Relaxed structures: YB6

Films of YB6 with (111) faces were cut to different thicknesses. Each has the bulk's composition, and bare surfaces. The in-plane lattice was held at the bulk's, and all atoms relaxed.

The (111) surface of YB6 (Pm-3m), 4.7 Å film, relaxed in LDA:
14
Lattice="5.7148 0 0 -2.8574 4.9492 0 0 0 16.2615" pbc="T T F"
B 0 2.372 6.563
B -0.803 3.763 6.563
B 0.803 3.763 6.563
Y 2.857 1.65 7.13
B 0 0.997 7.409
B -1.994 4.451 7.409
B 1.994 4.451 7.409
B 0.864 0.499 8.852
B 4.851 0.499 8.852
B 2.857 3.952 8.852
Y 0 3.299 9.132
B 2.054 1.186 9.699
B 3.66 1.186 9.699
B 2.857 2.577 9.699

The (111) surface of YB6 (Pm-3m), 4.7 Å film, relaxed in r2SCAN:
14
Lattice="5.7835 0 0 -2.8917 5.0086 0 0 0 16.2615" pbc="T T F"
B 0 2.405 6.564
B -0.809 3.806 6.564
B 0.809 3.806 6.564
Y 2.892 1.67 7.082
B 0 1.005 7.402
B -2.022 4.506 7.402
B 2.022 4.506 7.402
B 0.87 0.502 8.859
B 4.913 0.502 8.859
B 2.892 4.004 8.859
Y 0 3.339 9.179
B 2.083 1.203 9.697
B 3.7 1.203 9.697
B 2.892 2.603 9.697

The (111) surface of YB6 (Pm-3m), 7.0 Å film, relaxed in LDA:
21
Lattice="5.7148 0 0 -2.8574 4.9492 0 0 0 18.5946" pbc="T T F"
B 0 2.378 6.58
B -0.798 3.76 6.58
B 0.798 3.76 6.58
Y 2.857 1.65 7.253
B 0 0.99 7.375
B -2 4.454 7.375
B 2 4.454 7.375
B 0.866 0.5 8.806
B 4.849 0.5 8.806
B 2.857 3.95 8.806
Y 0 3.299 9.297
B 1.992 1.15 9.789
B 3.723 1.15 9.789
B 2.857 2.649 9.789
B 2.857 0.66 11.22
B 2 2.145 11.22
B 3.714 2.145 11.22
Y 0 0 11.342
B -0.798 2.838 12.014
B 0.798 2.838 12.014
B 0 4.221 12.014

The (111) surface of YB6 (Pm-3m), 7.0 Å film, relaxed in r2SCAN:
21
Lattice="5.7835 0 0 -2.8917 5.0086 0 0 0 18.5946" pbc="T T F"
B 0 2.41 6.563
B -0.805 3.804 6.563
B 0.805 3.804 6.563
Y 2.892 1.67 7.197
B 0 0.999 7.354
B -2.027 4.509 7.354
B 2.027 4.509 7.354
B 0.875 0.505 8.801
B 4.908 0.505 8.801
B 2.892 3.998 8.801
Y 0 3.339 9.297
B 2.017 1.164 9.793
B 3.767 1.164 9.793
B 2.892 2.68 9.793
B 2.892 0.67 11.241
B 2.027 2.169 11.241
B 3.757 2.169 11.241
Y 0 0 11.398
B -0.805 2.874 12.031
B 0.805 2.874 12.031
B 0 4.269 12.031

The (111) surface of YB6 (Pm-3m), 9.3 Å film, relaxed in LDA:
28
Lattice="5.7148 0 0 -2.8574 4.9492 0 0 0 20.9276" pbc="T T F"
B 0 2.38 6.606
B -0.796 3.759 6.606
B 0.796 3.759 6.606
Y 2.857 1.65 7.244
B 0 0.986 7.379
B -2.004 4.456 7.379
B 2.004 4.456 7.379
B 0.86 0.496 8.809
B 4.855 0.496 8.809
B 2.857 3.956 8.809
Y 0 3.299 9.389
B 1.991 1.15 9.764
B 3.724 1.15 9.764
B 2.857 2.65 9.764
B 2.857 0.649 11.164
B 1.991 2.15 11.164
B 3.724 2.15 11.164
Y 0 0 11.538
B -0.86 2.803 12.118
B 0.86 2.803 12.118
B 0 4.292 12.118
B 0 2.314 13.548
B -0.854 3.792 13.548
B 0.854 3.792 13.548
Y 2.857 1.65 13.684
B 0 0.92 14.322
B -2.061 4.489 14.322
B 2.061 4.489 14.322

The (111) surface of YB6 (Pm-3m), 9.3 Å film, relaxed in r2SCAN:
28
Lattice="5.7835 0 0 -2.8917 5.0086 0 0 0 20.9276" pbc="T T F"
B 0 2.412 6.576
B -0.803 3.803 6.576
B 0.803 3.803 6.576
Y 2.892 1.67 7.18
B 0 0.995 7.344
B -2.03 4.511 7.344
B 2.03 4.511 7.344
B 0.87 0.502 8.791
B 4.914 0.502 8.791
B 2.892 4.004 8.791
Y 0 3.339 9.373
B 2.015 1.163 9.755
B 3.768 1.163 9.755
B 2.892 2.682 9.755
B 2.892 0.657 11.172
B 2.015 2.176 11.172
B 3.768 2.176 11.172
Y 0 0 11.555
B -0.87 2.837 12.137
B 0.87 2.837 12.137
B 0 4.343 12.137
B 0 2.344 13.584
B -0.862 3.837 13.584
B 0.862 3.837 13.584
Y 2.892 1.67 13.748
B 0 0.927 14.352
B -2.089 4.545 14.352
B 2.089 4.545 14.352

The (111) surface of YB6 (Pm-3m), 11.7 Å film, relaxed in LDA:
35
Lattice="5.7148 0 0 -2.8574 4.9492 0 0 0 23.2607" pbc="T T F"
B 0 2.38 6.606
B -0.797 3.759 6.606
B 0.797 3.759 6.606
Y 2.857 1.65 7.238
B 0 0.986 7.383
B -2.003 4.456 7.383
B 2.003 4.456 7.383
B 0.86 0.496 8.812
B 4.855 0.496 8.812
B 2.857 3.956 8.812
Y 0 3.299 9.373
B 1.992 1.15 9.764
B 3.723 1.15 9.764
B 2.857 2.649 9.764
B 2.857 0.658 11.167
B 1.998 2.146 11.167
B 3.717 2.146 11.167
Y 0 0 11.63
B -0.859 2.803 12.093
B 0.859 2.803 12.093
B 0 4.292 12.093
B 0 2.3 13.497
B -0.866 3.799 13.497
B 0.866 3.799 13.497
Y 2.857 1.65 13.888
B 0 0.993 14.449
B -1.998 4.453 14.449
B 1.998 4.453 14.449
B 0.854 0.493 15.878
B 4.861 0.493 15.878
B 2.857 3.963 15.878
Y 0 3.299 16.022
B 2.061 1.19 16.655
B 3.654 1.19 16.655
B 2.857 2.569 16.655

The (111) surface of YB6 (Pm-3m), 11.7 Å film, relaxed in r2SCAN:
35
Lattice="5.7835 0 0 -2.8917 5.0086 0 0 0 23.2607" pbc="T T F"
B 0 2.412 6.561
B -0.803 3.803 6.561
B 0.803 3.803 6.561
Y 2.892 1.67 7.159
B 0 0.996 7.332
B -2.03 4.511 7.332
B 2.03 4.511 7.332
B 0.869 0.502 8.779
B 4.914 0.502 8.779
B 2.892 4.005 8.779
Y 0 3.339 9.344
B 2.016 1.164 9.74
B 3.768 1.164 9.74
B 2.892 2.681 9.74
B 2.892 0.665 11.161
B 2.022 2.172 11.161
B 3.762 2.172 11.161
Y 0 0 11.63
B -0.87 2.837 12.1
B 0.87 2.837 12.1
B 0 4.344 12.1
B 0 2.327 13.521
B -0.876 3.845 13.521
B 0.876 3.845 13.521
Y 2.892 1.67 13.917
B 0 1.004 14.482
B -2.022 4.507 14.482
B 2.022 4.507 14.482
B 0.862 0.498 15.928
B 4.921 0.498 15.928
B 2.892 4.013 15.928
Y 0 3.339 16.102
B 2.089 1.206 16.699
B 3.695 1.206 16.699
B 2.892 2.597 16.699
